Li2AgF3 (P63/mcm)

Li2AgF3 was modelled from Li2AgF3 (P-3m1) by relaxing it anew from a structure of space group Cmcm.

The geometry is from PBE (VASP, 520 eV cutoff) under symmetry constraints. Single-point runs followed with the hybrid HSE06@PBE (GPAW) and r2SCAN (Quantum ESPRESSO). Values from the machine-learned potential PET-MAD-S 1.6 follow a separate relaxation.

Computing times, on virtual CPUs of a shared server
Method | k-points | One run
PBE (VASP) | 6×6×5 | not given
r2SCAN (Quantum ESPRESSO) | 6×6×5 | 7.1 min on 2 CPUs
HSE06@PBE (GPAW) | 3×3×3 | not given
PET-MAD-S 1.6 | n/a | under 1 s on 1 CPU
One run is the wall time to compute the 12-atom cell from scratch, at fixed geometry with those k-points, plus any analysis of its bands, orbitals and charges, which differs between methods.

The cell relaxed into a higher symmetry, space group 193. A machine-learned potential finds that this structure, once disturbed, distorts and gains at least 28 meV per atom.

data_Li2AgF3
_symmetry_space_group_name_H-M 'P63/mcm'
_symmetry_Int_Tables_number 193
_cell_length_a 5.377
_cell_length_b 5.377
_cell_length_c 5.387
_cell_angle_alpha 90
_cell_angle_beta 90
_cell_angle_gamma 120
loop_
_atom_site_label
_atom_site_fract_x
_atom_site_fract_y
_atom_site_fract_z
Li1 0.3333 0.6667 0
F1 0 0.4217 0.25
Ag1 0 0 0.25

Li has 6 F at 2.10 Å; Ag has 3 F at 2.27 Å.

At 0 K, PBE finds no imaginary vibration at the zone centre. In PBE another structure, of space group P-3m1, lies 49 meV/atom lower.

Band gap (eV): PBE gives 1.72, HSE06@PBE gives 3.25, r2SCAN gives 2.17
Formation energy (eV/atom): PBE gives −2.227, PET-MAD-S 1.6 gives −2.431
Volume per atom (Å³): PBE gives 11.24, PET-MAD-S 1.6 gives 10.78
Mean static permittivity: PBE gives 15.5
Bulk modulus (GPa): PBE gives 57, PET-MAD-S 1.6 gives 65
Harmonic-mean electron mass (m_e): PBE gives 0.691
Long-wavelength refractive index: PBE gives 1.72
Shear modulus (GPa): PBE gives 12, PET-MAD-S 1.6 gives 18

In PBE the gap is indirect; the valence edge is mainly Ag d.